Relaxed structures: RhCuAl4

Films of RhCuAl4 with (100) faces were cut to different thicknesses. Each has the bulk's composition, and bare surfaces. The in-plane lattice was held at the bulk's, and all atoms relaxed.

RhCuAl4 (I422), relaxed in LDA (GPAW):
{"group": "I422", "cell": {"a": 5.944, "c": 4.948}, "sites": [["Al", "8j", 0.1637, 0.3363, 0.25], ["Cu", "2a", 0, 0, 0], ["Rh", "2b", 0, 0, 0.5]]}

The (100) surface of RhCuAl4 (I422), 5.9 Å film, relaxed in LDA (GPAW):
12
Lattice="5.9435 0 0 0 4.9485 0 0 0 17.9115" pbc="T T F"
Al 4.928 0.926 6.561
Al 1.016 4.023 6.561
Cu 2.972 2.474 7.35
Rh 2.972 0 7.631
Al 0.995 1.259 8.398
Al 4.948 3.689 8.398
Al 3.967 1.215 9.514
Al 1.976 3.733 9.514
Rh 0 2.474 10.28
Cu 0 0 10.561
Al 1.956 1.549 11.351
Al 3.987 3.4 11.351

The (100) surface of RhCuAl4 (I422), 8.9 Å film, relaxed in LDA (GPAW):
18
Lattice="5.9435 0 0 0 4.9485 0 0 0 20.8775" pbc="T T F"
Al 4.938 1.003 6.635
Al 1.005 3.945 6.635
Cu 2.972 2.474 7.397
Rh 2.972 0 7.608
Al 1.031 1.273 8.46
Al 4.913 3.675 8.46
Al 3.944 1.24 9.509
Al 1.999 3.708 9.509
Cu 0 0 10.439
Rh 0 2.474 10.439
Al 1.999 1.24 11.369
Al 3.944 3.708 11.369
Al 4.913 1.273 12.417
Al 1.031 3.675 12.417
Rh 2.972 0 13.27
Cu 2.972 2.474 13.48
Al 1.005 1.003 14.242
Al 4.938 3.945 14.242

The (100) surface of RhCuAl4 (I422), 11.9 Å film, relaxed in LDA (GPAW):
24
Lattice="5.9435 0 0 0 4.9485 0 0 0 23.8436" pbc="T T F"
Al 4.951 1.122 6.718
Al 0.992 3.827 6.718
Cu 2.972 2.474 7.425
Rh 2.972 0 7.573
Al 1.056 1.267 8.473
Al 4.888 3.682 8.473
Al 3.922 1.221 9.527
Al 2.022 3.728 9.527
Cu 0 0 10.443
Rh 0 2.474 10.434
Al 1.986 1.224 11.412
Al 3.957 3.725 11.412
Al 4.958 1.25 12.431
Al 0.986 3.698 12.431
Rh 2.972 0 13.41
Cu 2.972 2.474 13.401
Al 0.95 1.253 14.317
Al 4.994 3.695 14.317
Al 4.028 1.208 15.371
Al 1.916 3.741 15.371
Rh 0 2.474 16.271
Cu 0 0 16.419
Al 1.98 1.352 17.126
Al 3.964 3.596 17.126
